Relaxed structures: BaSn2O3

In BaSn2O3, every O atom was replaced by S or Te. Each began in the structure of BaSn2O3, and the atoms and the lattice relaxed within its symmetry.

BaSn2S3 (C2/c), relaxed in PBEsol:
{"group": "C2/c", "cell": {"a": 6.148, "b": 13.262, "c": 9.075, "beta": 98.72}, "sites": [["Ba", "4e", 0, 0.0332, 0.75], ["S", "4e", 0, 0.3991, 0.25], ["S", "8f", 0.1424, 0.1377, 0.0575], ["Sn", "8f", 0.0288, 0.3112, 0.5053]]}

BaSn2Te3 (C2/c), relaxed in PBEsol:
{"group": "C2/c", "cell": {"a": 6.616, "b": 15.257, "c": 9.416, "beta": 107.97}, "sites": [["Ba", "4e", 0, 0.0365, 0.75], ["Sn", "8f", 0.0624, 0.3022, 0.5238], ["Te", "4e", 0, 0.405, 0.25], ["Te", "8f", 0.175, 0.1418, 0.0933]]}
